Relaxed structures: Sn2S3Se

In Sn2S3Se, every Sn atom was replaced by Ge, Zr or Pt. Each began in the structure of Sn2S3Se, and the atoms and the lattice relaxed within its symmetry.

Zr2S3Se (P3m1), relaxed in PBE+D3(BJ):
{"group": "P3m1", "cell": {"a": 3.66, "c": 11.607}, "sites": [["S", "1b", "1/3", "2/3", 0.6271], ["S", "1c", "2/3", "1/3", 0.3774], ["S", "1c", "2/3", "1/3", 0.8686], ["Se", "1b", "1/3", "2/3", 0.1337], ["Zr", "1a", 0, 0, 0.5024], ["Zr", "1a", 0, 0, 0.9908]]}

Pt2S3Se (P3m1), relaxed in PBE+D3(BJ):
{"group": "P3m1", "cell": {"a": 3.628, "c": 9.407}, "sites": [["Pt", "1a", 0, 0, 0.505], ["Pt", "1a", 0, 0, 0.9901], ["S", "1b", "1/3", "2/3", 0.6313], ["S", "1c", "2/3", "1/3", 0.3792], ["S", "1c", "2/3", "1/3", 0.8622], ["Se", "1b", "1/3", "2/3", 0.1322]]}

Ge2S3Se (P3m1), held on the lattice of Sn2S3Se, relaxed in PBE+D3(BJ):
{"group": "P3m1", "cell": {"a": 3.712, "c": 11.713}, "sites": [["Ge", "1a", 0, 0, 0.5035], ["Ge", "1a", 0, 0, 0.9929], ["S", "1b", "1/3", "2/3", 0.6162], ["S", "1c", "2/3", "1/3", 0.3901], ["S", "1c", "2/3", "1/3", 0.8783], ["Se", "1b", "1/3", "2/3", 0.119]]}
